Relaxed structures: FePtCu

Films of FePtCu were cut with (010) or (110) faces. Each has the bulk's composition, and bare surfaces. Indices refer to the conventional cell of the ordered crystal (Imm2). The in-plane lattice was held at the bulk's, and all atoms relaxed.

The (010) surface of FePtCu (Imm2), 9.1 Å film, spin-polarized, relaxed in r2SCAN:
15
Lattice="2.7111 0 0 0 7.9217 0 0 0 20.3098" pbc="T T F"
Cu 1.356 1.249 6.528
Fe 1.356 4.04 6.539
Pt 1.356 6.572 6.541
Pt 0 2.63 8.268
Cu 0 5.259 8.349
Fe 0 7.914 8.307
Cu 1.356 1.315 10.155
Fe 1.356 3.941 10.155
Pt 1.356 6.603 10.155
Pt 0 2.63 12.042
Cu 0 5.259 11.96
Fe 0 7.914 12.003
Cu 1.356 1.249 13.782
Fe 1.356 4.04 13.771
Pt 1.356 6.572 13.769

The (010) surface of FePtCu (Imm2), 9.1 Å film, spin-polarized, relaxed in PBEsol:
15
Lattice="2.6781 0 0 0 7.8286 0 0 0 20.3098" pbc="T T F"
Cu 1.339 1.262 6.525
Pt 1.339 6.494 6.532
Fe 1.339 3.974 6.586
Pt 0 2.597 8.296
Fe 0 7.816 8.301
Cu 0 5.198 8.353
Cu 1.339 1.283 10.155
Fe 1.339 3.9 10.155
Pt 1.339 6.533 10.155
Pt 0 2.597 12.014
Cu 0 5.198 11.957
Fe 0 7.816 12.008
Fe 1.339 3.974 13.724
Cu 1.339 1.262 13.785
Pt 1.339 6.494 13.778

The (110) surface of FePtCu (Imm2), 8.6 Å film, spin-polarized, relaxed in r2SCAN:
12
Lattice="4.5717 -0.0081 0 -2.2845 3.96 0 0 0 19.4807" pbc="T T F"
Pt 3.034 -0.002 6.509
Fe 0.76 1.349 6.505
Cu -1.529 2.678 6.462
Pt -0.679 1.452 8.648
Fe 1.597 2.743 8.619
Cu 1.578 0.122 8.672
Cu 2.388 1.522 10.809
Pt 0.11 2.816 10.832
Fe 0.125 0.2 10.861
Pt 3.221 0.321 12.972
Fe 0.917 1.62 12.976
Cu -1.376 2.942 13.018

The (110) surface of FePtCu (Imm2), 8.6 Å film, spin-polarized, relaxed in PBEsol:
12
Lattice="4.5227 0.0001 0 -2.2529 3.9216 0 0 0 19.4807" pbc="T T F"
Pt 3.031 0.059 6.529
Cu -1.48 2.706 6.489
Fe 0.794 1.399 6.564
Fe 1.602 2.748 8.647
Cu 1.571 0.143 8.676
Pt -0.663 1.448 8.66
Fe 0.11 0.171 10.834
Cu 2.354 1.495 10.805
Pt 0.109 2.782 10.821
Fe 0.877 1.543 12.917
Pt 3.153 0.271 12.952
Cu -1.389 2.864 12.992
